Relaxed structures: In

Films of In with (001) faces were cut to different thicknesses. Each has the bulk's composition, and bare surfaces. The in-plane lattice was held at the bulk's, and all atoms relaxed.

The (001) surface of In (Im-3m), 7.6 Å film, relaxed in PBE (Quantum ESPRESSO):
4
Lattice="3.8096 0 0 0 3.8096 0 0 0 18.7284" pbc="T T F"
In 1.905 1.905 6.573
In 0 0 8.472
In 1.905 1.905 10.256
In 0 0 12.155

The (001) surface of In (Im-3m), 11.5 Å film, relaxed in PBE (Quantum ESPRESSO):
6
Lattice="3.8096 0 0 0 3.8096 0 0 0 22.5473" pbc="T T F"
In 1.905 1.905 6.632
In 0 0 8.477
In 1.905 1.905 10.349
In 0 0 12.199
In 1.905 1.905 14.07
In 0 0 15.915
